Relaxed structures: WMoAs2I2

In a sheet of WMoAs2I2, a fraction x of the W atoms was replaced by Cr. Every composition used one cell of 12 atoms with 2 of these sites, and the atoms and the in-plane lattice relaxed.

A sheet of WMoAs2I2, relaxed in LDA (VASP):
12
Lattice="3.3854 0 0 0 6.0758 0 0 0 23.3239" pbc="T T F"
I 1.693 0.873 6.504
As 0 3.885 7.373
Mo 0 0.176 8.496
Mo 1.693 2.418 8.709
I 1.693 4.781 10.086
As 0 1.782 10.48
As 0 5.743 12.713
As 1.693 2.602 13.25
W 1.693 0.178 14.476
W 0 4.069 14.628
I 0 1.684 16.114
I 1.693 4.69 16.735

A sheet of CrWMo2As4I4, spin-polarized, unstable to distortion according to a learned potential, relaxed in LDA (VASP):
12
Lattice="3.3596 0 0 0 6.0539 0 0 0 23.2775" pbc="T T F"
I 1.68 0.972 6.555
As 0 3.979 7.424
Mo 0 0.278 8.56
Mo 1.68 2.515 8.766
I 1.68 4.868 10.162
As 0 1.873 10.545
As 0 5.693 12.834
As 1.68 2.435 13.234
Cr 1.68 0.049 14.482
W 0 3.969 14.6
I 0 1.537 15.965
I 1.68 4.595 16.631

A sheet of CrMoAs2I2, spin-polarized, unstable to distortion according to a learned potential, relaxed in LDA (VASP) (doubtful: the cells may differ in a second way, such as a distortion that only some of them made, so their differences needn't come from the stated change):
12
Lattice="3.5341 0 0 0 6.3047 0 0 0 23.1815" pbc="T T F"
I 1.767 6.147 6.755
As 0 2.96 7.604
Mo 0 5.377 8.69
Mo 1.767 1.465 8.889
I 1.767 3.903 10.168
As 0 0.758 10.52
As 0 0.639 12.995
As 1.767 3.812 13.155
Cr 1.767 1.713 14.198
Cr 0 4.887 14.232
I 0 2.795 15.979
I 1.767 5.969 15.997
